Relaxed structures: HfTiCoIn

Films of HfTiCoIn with (110) faces were cut to different thicknesses. Each has the bulk's composition, and bare surfaces. Indices refer to the conventional cell of the ordered crystal (P4mm). The in-plane lattice was held at the bulk's, and all atoms relaxed.

The (110) surface of HfTiCoIn (P4mm), 4.2 Å film, spin-polarized, relaxed in PBEsol:
8
Lattice="7.716 0 0 0 4.1762 0 0 0 15.0894" pbc="T T F"
In 2.37 0 6.426
Hf 7.626 2.088 6.432
Ti 4.634 2.088 6.514
Co 6.031 0 6.763
Co 6.031 2.088 8.326
Ti 4.634 0 8.576
Hf 7.626 0 8.657
In 2.37 2.088 8.663

The (110) surface of HfTiCoIn (P4mm), 6.3 Å film, spin-polarized, relaxed in PBEsol:
12
Lattice="7.716 0 0 0 4.1762 0 0 0 17.1789" pbc="T T F"
In 2.394 0 6.344
Hf 7.569 2.088 6.468
Ti 4.671 2.088 6.617
Co 6.03 0 6.771
Hf 0.108 0 8.589
Ti 4.483 0 8.589
In 2.332 2.088 8.589
Co 6.019 2.088 8.589
Co 6.03 0 10.408
Ti 4.671 2.088 10.562
Hf 7.569 2.088 10.71
In 2.394 0 10.835

The (110) surface of HfTiCoIn (P4mm), 8.4 Å film, spin-polarized, relaxed in PBEsol:
16
Lattice="7.716 0 0 0 4.1762 0 0 0 19.2683" pbc="T T F"
In 2.404 0 6.299
Hf 7.6 2.088 6.466
Ti 4.676 2.088 6.577
Co 6.018 0 6.775
In 2.352 2.088 8.493
Hf 0.057 0 8.589
Ti 4.536 0 8.598
Co 5.966 2.088 8.588
Co 5.966 0 10.68
Hf 0.057 2.088 10.679
Ti 4.536 2.088 10.671
In 2.352 0 10.775
Co 6.018 2.088 12.493
Ti 4.676 0 12.692
Hf 7.6 0 12.802
In 2.404 2.088 12.969
